Relaxed structures: Y5Ti3N8

The Y and Ti atoms of Y5Ti3N8 were arranged in different patterns on the sites that they share. All patterns used one cell of 16 atoms with 8 of these sites, and the atoms and the lattice relaxed.

Y5Ti3N8 (I4/mmm), C2/m order with 58% unlike pairs, unstable to distortion according to a learned potential, relaxed in PBEsol:
{"group": "I4/mmm", "cell": {"a": 6.552, "c": 9.204}, "sites": [["N", "4d", 0, 0.5, 0.25], ["N", "4e", 0, 0, 0.2647], ["N", "8h", 0.2394, 0.2394, 0.5], ["Ti", "2b", 0, 0, 0.5], ["Ti", "4c", 0, 0.5, 0], ["Y", "2a", 0, 0, 0], ["Y", "8f", 0.25, 0.25, 0.25]]}

Y5Ti3N8 (R-3m), C2/m order with 50% unlike pairs, relaxed in r2SCAN:
{"group": "R-3m", "cell": {"a": 6.541, "c": 16.126}, "sites": [["N", "6c", 0, 0, 0.2405], ["N", "18h", 0.0153, 0.5076, 0.7576], ["Ti", "9d", 0, 0.5, 0.5], ["Y", "3a", 0, 0, 0], ["Y", "3b", 0, 0, 0.5], ["Y", "9e", 0, 0.5, 0]]}

Y5Ti3N8 (R-3m), C2/m order with 50% unlike pairs, relaxed in PBEsol:
{"group": "R-3m", "cell": {"a": 6.487, "c": 16.011}, "sites": [["N", "6c", 0, 0, 0.2402], ["N", "18h", 0.0158, 0.5079, 0.7579], ["Ti", "9d", 0, 0.5, 0.5], ["Y", "3a", 0, 0, 0], ["Y", "3b", 0, 0, 0.5], ["Y", "9e", 0, 0.5, 0]]}
